Relaxed structures from a DFT study of interstitial As in BaTiO3 (R3m)

They can include metastable forms and reference structures, such as a clean host or a free molecule. Learned potentials proposed many of the starting structures, and made any amorphous part.

A periodic cell (AsBa26O78Ti26, charge +1), relaxed in r2SCAN:
131
Lattice="-2.8399 11.4772 -4.6628 -8.5196 -1.6396 -9.3255 -5.6797 6.5584 9.3255" pbc="T T T"
O -9.906 4.104 -11.56
O -9.957 9.047 -11.548
Ti -11.216 9.886 -10.445
Ba -8.496 8.162 -9.31
O -9.939 10.706 -9.284
O -8.497 3.28 -9.246
O -9.933 5.754 -9.224
O -11.346 8.201 -9.24
O -12.785 10.698 -9.191
O -7.11 10.664 -9.24
O -14.187 13.104 -9.191
Ti -8.501 1.573 -8.205
Ti -11.321 6.557 -8.212
Ti -8.442 11.367 -8.132
O -8.602 9.867 -7.07
Ba -8.502 4.859 -7.003
Ba -11.342 9.823 -6.965
Ba -5.649 9.799 -6.971
O -8.508 0.033 -6.916
O -7.07 2.427 -6.936
O -9.95 2.509 -6.868
O -7.114 7.32 -6.945
O -12.797 7.403 -6.872
O -9.942 7.385 -6.924
O -12.758 12.322 -6.876
O -9.976 12.338 -6.899
O -11.321 4.92 -6.835
Ti -5.659 3.043 -5.901
Ti -11.344 3.339 -5.866
Ti -8.493 8.041 -5.858
Ti -11.359 13.11 -5.903
O -7.317 9.235 -4.984
Ba -5.5 6.042 -4.916
Ba -8.57 11.5 -4.659
Ba -8.507 1.639 -4.635
O -5.685 1.639 -4.646
O -4.13 3.976 -4.565
O -7.152 4.059 -4.576
Ba -11.356 6.563 -4.63
O -8.494 6.566 -4.598
O -12.768 9.03 -4.555
Ba -14.186 11.461 -4.632
O -11.361 11.458 -4.567
O -5.686 11.691 -4.622
O -12.827 13.943 -4.568
O -9.933 13.966 -4.558
O -9.907 4.136 -4.53
O -10.009 9.016 -4.55
O -15.658 13.932 -4.535
O -4.615 9.034 -4.356
As -6.201 8.363 -3.636
Ti -11.371 9.832 -3.579
Ti -8.489 4.885 -3.534
Ti -2.773 4.859 -3.535
Ti -14.201 14.692 -3.543
Ti -5.59 10.513 -3.249
O -4.253 0.844 -2.28
Ba -5.663 3.229 -2.329
Ba -11.353 3.282 -2.302
Ba -14.165 8.187 -2.303
Ba -2.824 8.173 -2.28
O -14.202 13.101 -2.253
Ba -11.378 13.117 -2.326
O -8.521 3.279 -2.235
O -2.805 3.287 -2.232
O -12.764 5.728 -2.212
O -7.068 5.742 -2.245
O -4.273 5.677 -2.227
O -9.958 5.757 -2.226
O -11.378 8.154 -2.215
Ba -8.7 8.201 -2.179
O -12.795 10.669 -2.24
O -9.893 10.691 -2.226
O -7.087 10.829 -2.187
O -8.527 13.136 -2.227
Ba -5.671 13.339 -2.231
O -12.75 15.57 -2.234
O -4.181 10.805 -2.146
O -5.438 8.133 -1.845
Ti -2.805 1.669 -1.258
Ti -5.649 6.401 -1.174
Ti -11.364 6.516 -1.209
Ti -14.186 11.42 -1.212
Ti -8.593 11.549 -1.164
Ba -14.14 4.917 0.011
Ba -8.531 4.9 0.031
Ba -2.811 4.922 0.041
Ba -11.364 9.807 0.017
O -12.739 12.311 0.04
Ba -8.524 14.778 0.03
O -4.306 2.518 0.097
O -1.39 2.51 0.086
O -11.373 4.873 0.098
O -5.686 4.902 0.126
O -7.146 7.347 0.14
O -12.806 7.362 0.095
O -9.925 7.366 0.103
O -8.505 9.799 0.094
Ba -5.664 9.839 0.108
O -9.915 12.314 0.057
O -7.071 12.336 0.129
O -11.347 14.722 0.098
O -4.169 7.318 0.221
Ti -5.689 3.253 1.114
Ti -8.488 8.155 1.118
Ti -11.386 13.057 1.091
Ti -5.649 13.118 1.103
O -11.343 11.38 2.246
Ba -11.321 6.495 2.335
Ba -8.49 11.412 2.321
O -7.119 4.107 2.442
O -8.511 6.514 2.443
Ba -5.669 6.551 2.366
O -9.943 8.959 2.402
O -7.072 9.024 2.446
O -9.892 13.916 2.439
O -7.101 13.939 2.444
O -4.224 4.152 2.462
O -5.676 11.453 2.458
O -8.551 16.336 2.513
Ti -8.508 4.88 3.436
Ti -5.655 9.84 3.446
Ti -8.454 14.667 3.413
Ba -8.488 8.156 4.67
O -7.056 5.739 4.786
O -4.269 5.747 4.802
O -5.663 8.157 4.78
O -7.074 10.659 4.784
O -8.519 13.071 4.765
Ti -5.671 6.56 5.768
O -7.116 7.405 7.094

A periodic cell (AsBa26O78Ti26, charge +3), relaxed in r2SCAN:
131
Lattice="-2.8399 11.4772 -4.6628 -8.5196 -1.6396 -9.3255 -5.6797 6.5584 9.3255" pbc="T T T"
O -9.89 4.122 -11.542
O -10 9.028 -11.528
Ti -11.225 9.909 -10.387
Ba -8.513 8.209 -9.335
O -9.984 10.66 -9.253
O -7.157 10.684 -9.26
O -8.523 3.238 -9.192
O -9.977 5.775 -9.225
O -11.431 8.198 -9.216
O -12.842 10.639 -9.225
O -14.203 13.129 -9.244
Ti -8.489 1.64 -8.172
Ti -11.347 6.543 -8.219
Ti -8.418 11.563 -8.17
Ba -5.65 9.855 -7.191
Ba -8.533 4.913 -6.982
O -7.086 7.36 -6.975
O -8.546 9.798 -6.952
O -8.56 -0.046 -6.878
O -9.967 2.462 -6.891
O -7.112 2.466 -6.889
O -11.355 4.888 -6.907
O -5.668 4.885 -6.9
O -9.911 7.382 -6.93
Ba -11.333 9.871 -6.905
O -9.962 12.31 -6.888
O -12.743 12.364 -6.944
O -12.732 7.387 -6.632
Ti -11.342 3.251 -5.878
Ti -5.69 3.264 -5.909
Ti -8.578 8.23 -5.944
Ti -11.286 13.185 -5.866
O -7.098 9.004 -4.808
O -4.235 9.041 -4.829
O -5.711 11.508 -4.793
Ba -5.667 6.508 -4.662
Ba -8.523 11.504 -4.663
O -5.699 1.624 -4.576
Ba -8.509 1.661 -4.633
O -9.885 4.115 -4.557
O -7.098 4.115 -4.555
Ba -11.285 6.528 -4.594
O -8.485 6.529 -4.572
O -9.933 9.016 -4.591
Ba -14.161 11.528 -4.582
O -9.917 13.945 -4.581
O -15.582 13.956 -4.578
O -12.78 13.952 -4.564
O -4.198 4.134 -4.548
O -11.344 11.424 -4.54
O -12.777 9.027 -4.441
Ti -5.67 9.845 -4.114
Ti -8.49 4.931 -3.586
Ti -14.155 14.771 -3.561
Ti -2.847 4.929 -3.503
Ti -11.213 9.918 -3.438
O -5.633 8.277 -2.551
O -6.968 10.564 -2.468
O -4.326 10.597 -2.528
O -4.291 0.84 -2.308
Ba -11.317 3.302 -2.303
Ba -5.654 3.291 -2.31
O -12.777 5.726 -2.251
Ba -8.51 8.166 -2.318
Ba -2.757 8.18 -2.329
O -9.891 10.627 -2.279
Ba -11.348 13.127 -2.291
O -8.491 13.107 -2.292
Ba -5.649 13.142 -2.276
O -8.478 3.264 -2.213
O -2.842 3.306 -2.247
O -9.934 5.749 -2.217
O -7.031 5.797 -2.219
O -4.241 5.794 -2.226
Ba -14.147 8.214 -2.172
O -11.33 8.16 -2.212
O -12.759 10.676 -2.196
O -14.179 13.089 -2.209
O -12.758 15.569 -2.243
As -5.605 9.776 -1.635
Ti -2.743 1.71 -1.228
Ti -11.255 6.588 -1.181
Ti -14.161 11.483 -1.223
Ti -5.662 6.404 -1.073
Ti -8.541 11.497 -0.934
Ba -14.118 4.937 0.026
Ba -8.499 4.907 0.025
Ba -2.813 4.927 0.049
Ba -11.35 9.825 0.05
O -7.113 12.237 0.028
O -9.9 12.255 0.046
Ba -8.488 14.757 0.027
O -4.293 2.491 0.089
O -1.436 2.456 0.079
O -11.347 4.889 0.11
O -5.664 4.967 0.061
O -12.821 7.387 0.133
O -9.955 7.364 0.065
O -7.095 7.445 0.073
O -4.274 7.458 0.109
O -8.486 9.833 0.054
O -12.738 12.29 0.103
O -11.339 14.695 0.066
Ba -5.724 9.907 0.997
Ti -5.632 3.143 1.21
Ti -8.464 8.148 1.192
Ti -11.446 13.16 1.17
Ti -5.557 13.174 1.246
O -7.11 4.108 2.402
O -4.248 4.104 2.412
Ba -11.344 6.548 2.355
O -8.548 6.497 2.353
Ba -5.645 6.538 2.427
O -10.022 9.02 2.41
Ba -8.528 11.476 2.444
O -9.876 13.916 2.375
O -7.107 14 2.372
O -8.5 16.416 2.355
O -7.323 8.883 2.516
O -5.668 11.736 2.574
Ti -8.464 4.92 3.406
Ti -8.47 14.691 3.418
Ti -5.536 9.817 3.929
O -7.086 5.763 4.694
O -4.272 5.785 4.748
Ba -8.513 8.192 4.705
O -8.494 13.123 4.731
O -5.683 8.243 4.848
O -7.078 10.676 4.811
Ti -5.574 6.485 5.889
O -7.133 7.435 7.068

A periodic cell (AsBa26O78Ti26, charge +5), relaxed in r2SCAN:
131
Lattice="-2.8399 11.4772 -4.6628 -8.5196 -1.6396 -9.3255 -5.6797 6.5584 9.3255" pbc="T T T"
O -9.901 4.145 -11.546
O -9.971 9.05 -11.534
Ti -11.257 9.932 -10.491
Ba -8.516 -1.56 -9.303
Ba -8.517 8.265 -9.291
O -8.514 3.28 -9.214
O -9.946 5.774 -9.232
O -11.36 8.195 -9.207
O -12.819 10.681 -9.231
O -9.963 10.691 -9.235
O -14.213 13.11 -9.2
Ti -8.516 1.699 -8.231
Ti -11.376 6.603 -8.227
Ti -8.555 11.593 -8.22
Ba -5.676 10.357 -7.296
Ba -11.402 9.904 -6.97
O -8.529 -0.021 -6.88
O -9.961 2.515 -6.879
O -7.089 2.483 -6.909
O -11.356 4.933 -6.876
Ba -8.532 4.928 -6.937
O -12.776 7.437 -6.88
O -9.88 7.402 -6.903
O -8.491 9.814 -6.87
O -12.767 12.337 -6.87
O -9.969 12.328 -6.903
O -5.684 4.918 -6.844
O -6.916 7.488 -6.721
Ti -5.702 3.25 -5.926
Ti -11.362 3.33 -5.901
Ti -11.382 13.15 -5.898
Ti -8.745 8.303 -5.801
As -5.691 8.223 -5.712
O -6.928 8.911 -4.696
O -4.457 8.913 -4.69
O -4.339 -0.726 -4.607
O -5.722 1.647 -4.578
Ba -8.555 1.68 -4.641
Ba -11.373 6.601 -4.632
O -9.877 9.053 -4.56
Ba -14.175 11.511 -4.63
Ba -8.526 11.56 -4.645
O -15.679 13.961 -4.559
O -9.953 4.141 -4.543
O -7.178 4.051 -4.512
O -4.183 4.056 -4.496
O -8.495 6.534 -4.539
O -12.711 9.08 -4.537
O -5.688 11.419 -4.541
O -11.339 11.476 -4.538
O -12.834 13.969 -4.542
O -9.906 13.979 -4.542
Ba -5.683 6.031 -4.25
Ti -8.607 4.925 -3.536
Ti -2.761 4.934 -3.534
Ti -11.449 9.945 -3.479
Ti -14.113 14.851 -3.495
Ti -5.676 10.062 -3.268
O -4.271 0.935 -2.253
Ba -11.343 3.319 -2.311
Ba -14.176 8.242 -2.298
Ba -8.521 8.198 -2.276
Ba -2.848 8.212 -2.269
O -7.112 10.661 -2.263
O -4.256 10.65 -2.276
Ba -11.359 13.171 -2.339
Ba -5.676 13.22 -2.281
O -8.55 3.269 -2.201
Ba -5.697 3.26 -2.237
O -2.816 3.331 -2.186
O -12.769 5.77 -2.236
O -9.973 5.762 -2.225
O -11.346 8.187 -2.221
O -5.687 8.194 -2.232
O -12.756 10.703 -2.228
O -9.895 10.707 -2.197
O -14.203 13.107 -2.206
O -8.514 13.104 -2.192
O -12.787 15.6 -2.246
O -7.082 5.762 -2.136
O -4.282 5.771 -2.13
Ti -2.815 1.792 -1.183
Ti -11.357 6.61 -1.228
Ti -14.258 11.545 -1.206
Ti -8.565 11.55 -1.184
Ti -5.685 6.611 -1.144
Ba -8.508 4.95 0.009
Ba -11.363 9.838 0.02
Ba -8.505 14.835 0.027
O -4.269 2.507 0.122
O -1.424 2.502 0.115
O -11.376 4.895 0.116
Ba -2.844 4.977 0.053
O -12.816 7.411 0.098
O -9.916 7.413 0.087
O -7.109 7.433 0.127
O -4.241 7.437 0.129
O -8.519 9.837 0.117
Ba -5.681 9.875 0.081
O -9.928 12.343 0.132
O -7.086 12.318 0.104
O -12.777 12.351 0.147
O -5.68 4.928 0.16
O -11.362 14.748 0.162
Ti -11.366 13.086 1.021
Ti -5.678 3.335 1.115
Ti -8.523 8.238 1.086
Ti -5.678 13.129 1.075
Ba -11.349 6.596 2.331
O -7.14 4.13 2.447
O -8.526 6.55 2.413
Ba -5.67 6.608 2.368
O -9.974 9.046 2.43
Ba -8.513 11.482 2.388
O -7.177 13.955 2.428
O -4.25 4.147 2.465
O -7.067 9.078 2.452
O -5.679 11.49 2.456
O -8.566 16.372 2.462
O -10.135 14.048 2.616
Ti -8.48 4.994 3.394
Ti -5.664 9.877 3.424
Ti -8.308 14.852 3.527
Ba -8.505 8.292 4.641
O -7.067 5.831 4.698
O -4.279 5.8 4.783
O -5.648 8.229 4.773
O -7.085 10.711 4.793
O -8.553 13.103 4.79
Ti -5.599 6.661 5.761
O -7.118 7.504 7.104

A periodic cell (AsBa26O78Ti26, atomic moments summing to 0.7 μB), relaxed in r2SCAN:
131
Lattice="-2.8399 11.4772 -4.6628 -8.5196 -1.6396 -9.3255 -5.6797 6.5584 9.3255" pbc="T T T"
Ba -11.339 9.854 -13.929
O -9.907 4.138 -11.558
O -9.92 9.018 -11.52
Ti -11.285 9.894 -10.521
O -8.375 3.251 -9.255
Ba -8.495 8.251 -9.27
O -9.945 5.758 -9.181
O -11.33 8.191 -9.178
O -12.784 10.709 -9.219
O -9.894 10.663 -9.198
O -7.095 10.695 -9.184
O -14.221 13.15 -9.176
Ti -8.098 1.7 -8.25
Ti -11.332 6.615 -8.19
Ti -8.411 11.529 -8.125
As -10.181 2.151 -7.235
O -6.997 2.44 -6.96
Ba -8.414 5.103 -6.988
Ba -11.329 9.895 -6.952
O -8.397 -0.05 -6.902
O -5.663 4.913 -6.855
O -12.784 7.443 -6.858
O -9.895 7.434 -6.859
O -7.088 7.455 -6.865
O -8.498 9.85 -6.852
Ba -5.658 9.888 -6.932
O -12.779 12.316 -6.887
O -11.405 4.945 -6.807
O -9.944 12.331 -6.831
O -9.571 3.157 -5.955
Ti -5.575 3.354 -5.798
Ti -8.493 8.258 -5.843
Ti -11.271 13.208 -5.778
Ti -11.448 3.515 -5.613
O -4.262 4.136 -4.554
Ba -5.677 6.578 -4.615
Ba -11.359 6.694 -4.607
Ba -14.164 11.53 -4.631
Ba -8.495 11.533 -4.611
O -9.951 13.95 -4.567
Ba -8.379 1.569 -4.452
O -5.656 1.649 -4.533
O -7.171 4.134 -4.54
O -8.504 6.597 -4.526
O -7.071 9.041 -4.537
O -4.275 9.023 -4.528
O -12.753 9.088 -4.523
O -9.941 9.092 -4.537
O -5.68 11.435 -4.527
O -11.348 11.485 -4.521
O -15.596 13.961 -4.508
O -12.789 13.958 -4.512
O -10.145 4.415 -4.197
Ti -8.547 4.985 -3.503
Ti -2.787 4.983 -3.538
Ti -5.653 9.81 -3.542
Ti -11.338 9.9 -3.535
Ti -14.175 14.806 -3.505
Ba -5.664 3.317 -2.262
Ba -14.171 8.247 -2.305
Ba -8.511 8.246 -2.284
Ba -2.821 8.251 -2.284
Ba -11.327 13.174 -2.289
O -4.266 0.834 -2.232
Ba -11.351 3.292 -2.188
O -8.508 3.284 -2.182
O -2.848 3.284 -2.223
O -12.71 5.765 -2.233
O -7.065 5.803 -2.193
O -4.301 5.808 -2.248
O -11.329 8.208 -2.206
O -5.679 8.215 -2.207
O -7.167 10.626 -2.179
O -12.776 10.716 -2.211
O -9.93 10.701 -2.188
O -4.208 10.665 -2.198
Ba -5.811 12.817 -2.211
O -14.177 13.107 -2.181
O -8.524 13.089 -2.194
O -12.752 15.612 -2.182
O -9.847 5.844 -2.086
Ti -11.311 6.586 -1.236
Ti -5.712 6.61 -1.209
Ti -14.138 11.53 -1.208
Ti -8.535 11.495 -1.168
Ti -2.756 1.76 -1.099
Ba -2.929 5.103 -0.154
O -1.369 2.398 -0.046
O -12.653 7.283 0.037
Ba -11.255 9.914 0.031
O -11.32 4.891 0.146
Ba -8.487 4.945 0.075
O -5.678 4.931 0.109
O -7.093 7.434 0.13
O -4.221 7.446 0.136
Ba -5.655 9.871 0.059
O -9.943 12.338 0.14
O -7.073 12.329 0.137
O -12.722 12.352 0.111
O -11.328 14.765 0.14
Ba -8.504 14.783 0.069
O -4.218 2.519 0.156
O -9.882 7.452 0.177
O -8.508 9.854 0.154
Ti -8.5 8.231 1.142
Ti -11.316 13.189 1.137
Ti -5.609 13.204 1.146
Ti -5.57 3.392 1.227
O -7.158 4.129 2.448
Ba -11.268 6.552 2.427
Ba -5.682 6.627 2.384
Ba -8.473 11.527 2.367
O -4.463 4.176 2.477
O -8.493 6.573 2.475
O -9.926 9.08 2.494
O -7.056 9.074 2.478
O -5.665 11.481 2.47
O -9.914 13.965 2.461
O -7.122 13.979 2.475
O -8.521 16.388 2.491
Ti -5.657 9.897 3.446
Ti -8.469 4.961 3.478
Ti -8.496 14.792 3.464
Ba -8.498 8.24 4.737
O -7.081 5.773 4.783
O -4.332 5.776 4.834
O -5.672 8.206 4.809
O -7.123 10.707 4.794
O -8.511 13.109 4.789
Ti -5.73 6.654 5.852
O -7.098 7.386 7.078

A periodic cell (AsBa26O78Ti26, charge +2, atomic moments summing to 0.8 μB), relaxed in r2SCAN:
131
Lattice="-2.8399 11.4772 -4.6628 -8.5196 -1.6396 -9.3255 -5.6797 6.5584 9.3255" pbc="T T T"
Ba -11.38 9.863 -13.934
O -9.914 9.048 -11.511
Ti -11.272 9.854 -10.514
Ba -8.488 8.246 -9.282
O -8.538 3.268 -9.202
O -9.95 5.88 -9.202
O -11.344 8.243 -9.163
O -9.901 10.693 -9.197
O -7.097 10.703 -9.207
O -12.797 10.691 -9.134
O -14.204 13.133 -9.137
Ti -8.425 1.673 -8.226
Ti -11.33 6.695 -8.16
Ti -8.508 11.534 -8.194
Ba -8.542 4.957 -6.969
Ba -5.684 9.88 -6.966
O -8.516 -0.039 -6.85
O -7.108 2.478 -6.884
O -5.701 4.895 -6.877
O -12.794 7.43 -6.865
O -9.951 7.424 -6.871
O -7.145 7.407 -6.893
O -8.515 9.832 -6.868
Ba -11.355 9.9 -6.943
O -12.755 12.346 -6.85
O -9.949 12.343 -6.87
O -9.959 2.488 -6.764
O -11.367 4.92 -6.822
Ti -5.683 3.31 -5.891
Ti -8.505 8.246 -5.88
Ti -11.366 13.158 -5.889
Ti -11.374 3.549 -5.551
Ba -5.688 6.571 -4.669
Ba -8.525 1.655 -4.612
O -4.25 4.126 -4.577
Ba -11.369 6.674 -4.589
O -7.1 9.011 -4.575
O -4.296 9.009 -4.553
Ba -14.19 11.521 -4.634
Ba -8.513 11.504 -4.622
O -5.683 1.637 -4.533
O -7.145 4.137 -4.54
O -9.957 4.152 -4.503
O -8.539 6.545 -4.542
O -12.768 9.074 -4.525
O -9.967 9.069 -4.54
O -5.686 11.413 -4.509
O -11.352 11.491 -4.534
O -15.592 13.988 -4.527
O -12.79 13.994 -4.538
O -9.934 13.985 -4.545
Ti -2.841 4.957 -3.653
Ti -5.692 9.789 -3.586
Ti -11.362 9.894 -3.554
Ti -8.449 5.004 -3.493
Ti -14.187 14.793 -3.549
Ba -5.681 3.328 -2.303
O -4.399 5.839 -2.326
Ba -8.567 8.237 -2.299
Ba -14.209 8.266 -2.291
Ba -2.821 8.287 -2.346
O -15.502 10.766 -2.334
Ba -11.353 13.168 -2.301
O -4.222 0.864 -2.213
Ba -11.37 3.323 -2.225
O -8.521 3.281 -2.204
O -2.844 3.299 -2.203
O -12.778 5.786 -2.188
O -9.983 5.779 -2.203
O -7.148 5.78 -2.223
O -11.377 8.199 -2.194
O -5.742 8.208 -2.233
O -7.209 10.591 -2.188
O -4.167 10.585 -2.18
O -12.765 10.726 -2.204
O -9.963 10.691 -2.201
O -8.523 13.078 -2.197
O -14.15 13.159 -2.212
O -12.719 15.636 -2.202
Ba -5.682 12.605 -2.007
Ti -2.89 1.744 -1.168
Ti -11.367 6.584 -1.225
Ti -5.731 6.674 -1.217
Ti -8.599 11.486 -1.209
Ti -14.108 11.572 -1.244
Ba -2.838 5.458 -0.416
Ba -8.546 4.968 0.036
Ba -11.361 9.87 0.034
Ba -8.512 14.776 0.048
O -4.303 2.44 0.09
O -1.363 2.451 0.114
O -11.362 4.93 0.139
O -5.664 4.901 0.12
O -12.781 7.419 0.131
O -9.921 7.415 0.136
O -7.133 7.407 0.104
O -4.291 7.5 0.084
O -8.552 9.826 0.142
Ba -5.693 9.838 0.084
O -12.764 12.334 0.11
O -9.976 12.323 0.118
O -11.347 14.751 0.119
O -7.088 12.327 0.185
Ti -5.797 3.334 1.111
Ti -8.543 8.229 1.116
Ti -11.353 13.166 1.111
Ti -5.686 13.177 1.167
As -2.837 3.579 1.515
Ba -8.523 11.5 2.335
O -7.078 4.127 2.431
Ba -11.344 6.581 2.379
Ba -5.664 6.604 2.365
O -7.069 9.053 2.45
O -9.932 13.965 2.428
O -8.5 6.558 2.46
O -9.979 9.041 2.454
O -5.684 11.48 2.489
O -7.129 13.982 2.478
O -8.53 16.393 2.465
O -4.241 4.132 2.563
Ti -5.685 9.884 3.444
Ti -8.533 14.789 3.424
Ti -8.526 4.98 3.46
Ba -8.532 8.234 4.692
O -8.53 13.11 4.74
O -7.057 5.781 4.785
O -4.251 5.803 4.824
O -5.683 8.204 4.803
O -7.138 10.683 4.758
Ti -5.782 6.671 5.863
O -7.105 7.412 7.097

A periodic cell (AsBa26O78Ti26, charge +4, atomic moments summing to 0.8 μB), relaxed in r2SCAN:
131
Lattice="-2.8399 11.4772 -4.6628 -8.5196 -1.6396 -9.3255 -5.6797 6.5584 9.3255" pbc="T T T"
O -9.961 4.083 -11.504
O -10.001 9.048 -11.54
Ti -11.379 9.786 -10.539
O -11.35 8.166 -9.251
Ba -8.513 8.179 -9.281
O -14.169 13.126 -9.276
O -7.135 10.638 -9.238
O -12.807 10.675 -9.219
O -9.936 10.667 -9.234
O -8.617 3.418 -9.013
O -9.869 5.599 -9.015
Ti -8.494 1.453 -8.151
As -10.111 4.016 -8.154
Ti -8.535 11.428 -8.248
Ti -11.517 6.69 -8.142
Ba -5.684 9.792 -6.991
Ba -11.371 9.866 -6.962
O -8.555 0.039 -6.9
O -7.033 2.473 -6.873
O -9.84 2.71 -6.93
O -11.111 4.9 -6.935
O -5.592 4.881 -6.868
O -12.76 7.337 -6.911
O -9.907 7.429 -6.882
O -7.101 7.47 -6.86
O -8.547 9.842 -6.901
O -12.792 12.308 -6.899
O -10.003 12.313 -6.893
Ba -8.12 5.14 -6.654
Ti -5.62 3.213 -5.895
Ti -8.547 8.259 -5.887
Ti -11.403 13.096 -5.897
Ti -11.504 3.195 -5.633
Ba -2.861 11.426 -4.654
Ba -14.218 11.479 -4.66
O -5.668 1.599 -4.568
Ba -8.504 1.655 -4.619
O -4.217 4.079 -4.591
Ba -11.349 6.569 -4.625
Ba -5.655 6.591 -4.63
O -12.777 9.011 -4.566
O -9.986 9.038 -4.562
O -7.101 9.067 -4.551
O -11.413 11.433 -4.55
Ba -8.566 11.462 -4.648
O -5.673 11.466 -4.584
O -9.923 4.12 -4.517
O -7.12 4.125 -4.488
O -8.528 6.556 -4.503
O -4.305 9.028 -4.545
O -15.632 13.937 -4.543
O -12.861 13.937 -4.538
O -10.011 13.9 -4.539
Ti -2.877 4.914 -3.637
Ti -11.39 9.812 -3.58
Ti -5.712 9.833 -3.577
Ti -14.236 14.762 -3.574
Ti -8.558 4.921 -3.502
Ba -5.781 3.215 -2.378
O -4.397 5.771 -2.356
O -2.862 3.113 -2.339
Ba -11.373 3.276 -2.267
Ba -14.248 8.179 -2.303
Ba -8.567 8.222 -2.325
Ba -2.892 8.166 -2.32
Ba -11.411 13.09 -2.309
Ba -5.739 13.111 -2.337
O -4.249 0.756 -2.249
O -8.552 3.253 -2.196
O -12.776 5.75 -2.228
O -9.993 5.752 -2.209
O -7.151 5.779 -2.205
O -11.387 8.171 -2.231
O -5.726 8.197 -2.224
O -12.849 10.631 -2.19
O -9.944 10.675 -2.223
O -7.139 10.698 -2.236
O -4.245 10.693 -2.214
O -14.272 13.084 -2.177
O -8.557 13.107 -2.227
O -12.777 15.568 -2.221
Ti -2.901 1.509 -1.266
Ti -11.386 6.556 -1.258
Ti -5.818 6.598 -1.252
Ti -14.205 11.479 -1.288
Ti -8.558 11.461 -1.253
Ba -3.398 4.59 -0.427
Ba -8.575 4.909 0.026
Ba -11.368 9.846 0.034
Ba -5.743 9.845 -0.004
Ba -8.554 14.732 0.022
O -4.402 2.362 0.082
O -1.4 2.53 0.129
O -5.83 4.839 0.099
O -11.408 4.892 0.12
O -12.824 7.435 0.091
O -9.927 7.393 0.107
O -7.113 7.392 0.089
O -4.187 7.368 0.125
O -8.533 9.809 0.099
O -12.731 12.323 0.132
O -9.947 12.312 0.09
O -7.063 12.331 0.103
O -11.347 14.736 0.092
Ti -5.839 3.195 1.119
Ti -8.558 8.185 1.082
Ti -5.678 13.024 1.14
Ti -11.316 13.126 1.071
Ba -5.716 6.516 2.327
Ba -8.53 11.476 2.314
O -7.132 4.069 2.437
O -4.161 4.159 2.435
Ba -11.347 6.528 2.354
O -8.513 6.502 2.421
O -9.924 8.994 2.424
O -7.044 9.027 2.436
O -5.667 11.444 2.407
O -9.901 13.953 2.423
O -7.113 13.95 2.419
O -8.503 16.365 2.415
Ti -8.555 4.888 3.418
Ti -8.507 14.756 3.399
Ti -5.766 9.845 3.492
O -4.24 5.76 4.718
Ba -8.533 8.155 4.658
O -7.094 10.653 4.72
O -8.51 13.061 4.741
O -7.05 5.747 4.762
O -5.68 8.168 4.763
Ti -5.759 6.586 5.8
O -7.107 7.331 7.077
